Relaxed structures: V2O5

In V2O5, one V atom in 8 (9-fold site) was replaced by K or Gd. All runs used one cell of 28 atoms, in which the atoms and the lattice relaxed.

V2O5 (P21/m), relaxed in rVV10:
{"group": "P2_1/m", "cell": {"a": 6.363, "b": 3.567, "c": 7.185, "beta": 90.2}, "sites": [["O", "2e", 0.037, 0.25, 0.1985], ["O", "2e", 0.1471, 0.75, 0.4662], ["O", "2e", 0.2619, 0.25, 0.6955], ["O", "2e", 0.3211, 0.75, 0.9958], ["O", "2e", 0.4391, 0.25, 0.3204], ["V", "2e", 0.196, 0.25, 0.3974], ["V", "2e", 0.2576, 0.75, 0.7826]]}

K substituting for V (9-fold site) in V2O5 (P21/m), 1 in 8, spin-polarized, relaxed in rVV10:
28
Lattice="0 -7.4239 0 6.1787 -3.7119 0.7744 0.8768 3.7119 8.6155" pbc="T T T"
O 4.833 -8.352 1.497
K 5.167 -4.64 1.488
O 1.311 -0.928 2.066
O 0.859 -4.64 2.309
V 5.126 -8.352 3.068
O 3.308 -4.64 3.307
V 1.636 -0.928 3.627
O 5.205 -6.59 3.706
O 5.205 -2.69 3.706
V 1.782 -4.64 3.791
O 3.352 -0.928 3.807
O 1.46 -2.768 4.222
O 1.46 0.912 4.222
O 5.934 -4.64 5.314
V 5.431 -6.472 5.497
V 5.431 -2.808 5.497
O 5.725 -8.352 5.566
O 1.966 -4.64 5.908
O 3.864 -6.39 6.069
O 3.864 -2.89 6.069
V 1.908 -2.98 6.686
V 1.908 1.124 6.686
O 2.494 -0.928 7.094
O 6.403 -6.354 7.262
O 6.403 -2.926 7.262
O 3.534 -0.928 7.848
O 2.042 -3.278 8.251
O 2.042 1.422 8.251

Gd substituting for V (9-fold site) in V2O5 (P21/m), 1 in 8, spin-polarized, relaxed in rVV10:
28
Lattice="0.0079 -7.227 -0.0511 6.3967 -3.6237 -0.1769 -0.1937 3.6662 7.14" pbc="T T T"
O 4.184 -8.11 -0.046
Gd 4.227 -4.509 0.81
O 0.083 -4.516 1.433
O 0.139 -0.932 1.444
V 4.516 -8.118 1.518
O 4.561 -6.405 2.121
O 4.577 -2.681 2.114
O 2.637 -0.942 2.317
O 2.554 -4.514 2.378
V 1.054 -0.938 2.832
V 0.987 -4.508 2.865
O 0.767 -2.732 3.443
O 0.751 0.896 3.462
O 5.344 -8.183 3.662
O 5.331 -4.554 3.764
V 5.007 -2.85 4.019
V 4.915 -6.438 4.163
O 3.341 -6.246 4.547
O 3.485 -2.747 4.703
O 1.519 -0.934 4.945
O 1.489 -4.457 5.206
V 1.71 -2.658 5.526
V 1.397 0.909 5.593
O 6.061 -2.758 5.654
O 6.038 -6.041 5.755
O 5.263 -0.007 6.009
O 2.253 -2.374 7.035
O 2.153 0.59 7.014

Gd substituting for V (9-fold site) in V2O5 (P21/m), 1 in 8, spin-polarized, relaxed in r2SCAN+D3(BJ):
28
Lattice="0.0075 -7.1537 -0.0513 6.2957 -3.5867 -0.1745 -0.1902 3.63 7.0356" pbc="T T T"
O 4.116 -8.026 -0.033
Gd 4.166 -4.474 0.805
O 0.082 -4.47 1.426
O 0.151 -0.922 1.413
V 4.451 -8.04 1.508
O 4.491 -6.346 2.102
O 4.511 -2.658 2.081
O 2.598 -0.94 2.307
O 2.514 -4.46 2.363
V 0.97 -4.461 2.847
V 1.029 -0.929 2.798
O 0.742 -2.7 3.397
O 0.739 0.883 3.414
O 5.255 -8.109 3.6
O 5.258 -4.506 3.688
V 4.933 -2.822 3.955
V 4.844 -6.369 4.093
O 3.293 -6.17 4.477
O 3.426 -2.727 4.631
O 1.501 -0.924 4.878
O 1.448 -4.412 5.101
V 1.678 -2.621 5.438
V 1.378 0.909 5.501
O 5.96 -2.734 5.56
O 5.944 -5.979 5.657
O 5.186 0.006 5.902
O 2.201 -2.355 6.932
O 2.116 0.595 6.904
